Relaxed structures: Pd4Cu3As

One point defect at a time was put into Pd4Cu3As: Pd-on-Cu antisite (next to 1 As, 5 Cu and 8 Pd); As vacancy. The perfect cell has 32 atoms. Its lattice was held, and the atoms relaxed.

Pd4Cu3As (I4/mmm), relaxed in r2SCAN (our DFT code):
{"group": "I4/mmm", "cell": {"a": 4.391, "c": 11.339}, "sites": [["As", "2b", 0, 0, 0.5], ["Cu", "2a", 0, 0, 0], ["Cu", "4e", 0, 0, 0.2458], ["Pd", "8g", 0, 0.5, 0.1238]]}

Pd4Cu3As (I4/mmm), relaxed in PBEsol (VASP):
{"group": "I4/mmm", "cell": {"a": 4.362, "c": 11.285}, "sites": [["As", "2b", 0, 0, 0.5], ["Cu", "2a", 0, 0, 0], ["Cu", "4e", 0, 0, 0.2458], ["Pd", "8g", 0, 0.5, 0.1237]]}

Pd4Cu3As (I4/mmm), relaxed in LDA (our DFT code):
{"group": "I4/mmm", "cell": {"a": 4.321, "c": 11.151}, "sites": [["As", "2b", 0, 0, 0.5], ["Cu", "2a", 0, 0, 0], ["Cu", "4e", 0, 0, 0.2456], ["Pd", "8g", 0, 0.5, 0.124]]}

Pd4Cu3As (I4/mmm), relaxed in r2SCAN+D3(BJ)-ATM (our DFT code):
{"group": "I4/mmm", "cell": {"a": 4.377, "c": 11.31}, "sites": [["As", "2b", 0, 0, 0.5], ["Cu", "2a", 0, 0, 0], ["Cu", "4e", 0, 0, 0.2459], ["Pd", "8g", 0, 0.5, 0.1238]]}

A neutral Pd-on-Cu antisite (next to 1 As, 5 Cu and 8 Pd) in Pd4Cu3As (I4/mmm), 32-atom cell, relaxed in r2SCAN (our DFT code):
{"group": "I4mm", "cell": {"a": 6.21, "c": 22.679}, "sites": [["As", "2a", 0, 0, 0.5064], ["As", "2a", 0, 0, 0.9921], ["As", "4b", 0, 0.5, 0.25], ["Cu", "2a", 0, 0, 0.1301], ["Cu", "2a", 0, 0, 0.2467], ["Cu", "2a", 0, 0, 0.3707], ["Cu", "2a", 0, 0, 0.6231], ["Cu", "2a", 0, 0, 0.7522], ["Cu", "4b", 0, 0.5, 0.0006], ["Cu", "4b", 0, 0.5, 0.1228], ["Cu", "4b", 0, 0.5, 0.3774], ["Pd", "2a", 0, 0, 0.8775], ["Pd", "8c", 0.2351, 0.2351, 0.4395], ["Pd", "8c", 0.2408, 0.2408, 0.0623], ["Pd", "8c", 0.245, 0.245, 0.3105], ["Pd", "8c", 0.2455, 0.2455, 0.6876]]}

A neutral Pd-on-Cu antisite (next to 1 As, 5 Cu and 8 Pd) in Pd4Cu3As (I4/mmm), 32-atom cell, relaxed in PBEsol (VASP):
{"group": "I4mm", "cell": {"a": 6.169, "c": 22.569}, "sites": [["As", "2a", 0, 0, 0.5065], ["As", "2a", 0, 0, 0.9922], ["As", "4b", 0, 0.5, 0.2498], ["Cu", "2a", 0, 0, 0.1303], ["Cu", "2a", 0, 0, 0.2468], ["Cu", "2a", 0, 0, 0.3708], ["Cu", "2a", 0, 0, 0.6231], ["Cu", "2a", 0, 0, 0.7523], ["Cu", "4b", 0, 0.5, 0.0006], ["Cu", "4b", 0, 0.5, 0.1228], ["Cu", "4b", 0, 0.5, 0.3775], ["Pd", "2a", 0, 0, 0.8772], ["Pd", "8c", 0.2354, 0.2354, 0.4395], ["Pd", "8c", 0.2406, 0.2406, 0.0622], ["Pd", "8c", 0.2452, 0.2452, 0.3106], ["Pd", "8c", 0.2453, 0.2453, 0.6876]]}

A neutral Pd-on-Cu antisite (next to 1 As, 5 Cu and 8 Pd) in Pd4Cu3As (I4/mmm), 32-atom cell, relaxed in LDA (our DFT code):
{"group": "I4mm", "cell": {"a": 6.11, "c": 22.302}, "sites": [["As", "2a", 0, 0, 0.507], ["As", "2a", 0, 0, 0.9921], ["As", "4b", 0, 0.5, 0.2498], ["Cu", "2a", 0, 0, 0.1306], ["Cu", "2a", 0, 0, 0.2464], ["Cu", "2a", 0, 0, 0.3708], ["Cu", "2a", 0, 0, 0.6228], ["Cu", "2a", 0, 0, 0.7526], ["Cu", "4b", 0, 0.5, 0.0006], ["Cu", "4b", 0, 0.5, 0.1227], ["Cu", "4b", 0, 0.5, 0.3776], ["Pd", "2a", 0, 0, 0.8771], ["Pd", "8c", 0.2351, 0.2351, 0.4394], ["Pd", "8c", 0.2401, 0.2401, 0.0624], ["Pd", "8c", 0.2447, 0.2447, 0.3107], ["Pd", "8c", 0.2447, 0.2447, 0.6874]]}

A neutral Pd-on-Cu antisite (next to 1 As, 5 Cu and 8 Pd) in Pd4Cu3As (I4/mmm), 32-atom cell, relaxed in r2SCAN+D3(BJ)-ATM (our DFT code):
{"group": "I4mm", "cell": {"a": 6.19, "c": 22.62}, "sites": [["As", "2a", 0, 0, 0.5064], ["As", "2a", 0, 0, 0.9923], ["As", "4b", 0, 0.5, 0.2499], ["Cu", "2a", 0, 0, 0.1301], ["Cu", "2a", 0, 0, 0.2466], ["Cu", "2a", 0, 0, 0.3709], ["Cu", "2a", 0, 0, 0.6231], ["Cu", "2a", 0, 0, 0.7522], ["Cu", "4b", 0, 0.5, 0.0006], ["Cu", "4b", 0, 0.5, 0.1229], ["Cu", "4b", 0, 0.5, 0.3774], ["Pd", "2a", 0, 0, 0.8774], ["Pd", "8c", 0.2354, 0.2354, 0.4395], ["Pd", "8c", 0.241, 0.241, 0.0623], ["Pd", "8c", 0.2448, 0.2448, 0.3106], ["Pd", "8c", 0.2455, 0.2455, 0.6875]]}

A neutral As vacancy in Pd4Cu3As (I4/mmm), 32-atom cell, relaxed in r2SCAN (our DFT code):
{"group": "I4/mmm", "cell": {"a": 6.21, "c": 22.679}, "sites": [["As", "2b", 0, 0, 0.5], ["As", "4d", 0, 0.5, 0.25], ["Cu", "4c", 0, 0.5, 0], ["Cu", "4e", 0, 0, 0.1207], ["Cu", "4e", 0, 0, 0.2532], ["Cu", "4e", 0, 0, 0.3708], ["Cu", "8g", 0, 0.5, 0.1216], ["Pd", "16m", 0.2444, 0.2444, 0.1877], ["Pd", "16m", 0.2465, 0.2465, 0.4386]]}

A neutral As vacancy in Pd4Cu3As (I4/mmm), 32-atom cell, relaxed in PBEsol (VASP):
{"group": "I4/mmm", "cell": {"a": 6.169, "c": 22.569}, "sites": [["As", "2b", 0, 0, 0.5], ["As", "4d", 0, 0.5, 0.25], ["Cu", "4c", 0, 0.5, 0], ["Cu", "4e", 0, 0, 0.1212], ["Cu", "4e", 0, 0, 0.2529], ["Cu", "4e", 0, 0, 0.3711], ["Cu", "8g", 0, 0.5, 0.1216], ["Pd", "16m", 0.2448, 0.2448, 0.1878], ["Pd", "16m", 0.2472, 0.2472, 0.4386]]}

A neutral As vacancy in Pd4Cu3As (I4/mmm), 32-atom cell, relaxed in LDA (our DFT code):
{"group": "I4/mmm", "cell": {"a": 6.11, "c": 22.302}, "sites": [["As", "2b", 0, 0, 0.5], ["As", "4d", 0, 0.5, 0.25], ["Cu", "4c", 0, 0.5, 0], ["Cu", "4e", 0, 0, 0.121], ["Cu", "4e", 0, 0, 0.2532], ["Cu", "4e", 0, 0, 0.3709], ["Cu", "8g", 0, 0.5, 0.1214], ["Pd", "16m", 0.2444, 0.2444, 0.1876], ["Pd", "16m", 0.2474, 0.2474, 0.4385]]}

A neutral As vacancy in Pd4Cu3As (I4/mmm), 32-atom cell, relaxed in r2SCAN+D3(BJ)-ATM (our DFT code):
{"group": "I4/mmm", "cell": {"a": 6.19, "c": 22.62}, "sites": [["As", "2b", 0, 0, 0.5], ["As", "4d", 0, 0.5, 0.25], ["Cu", "4c", 0, 0.5, 0], ["Cu", "4e", 0, 0, 0.121], ["Cu", "4e", 0, 0, 0.253], ["Cu", "4e", 0, 0, 0.3712], ["Cu", "8g", 0, 0.5, 0.1216], ["Pd", "16m", 0.2449, 0.2449, 0.1877], ["Pd", "16m", 0.2474, 0.2474, 0.4386]]}
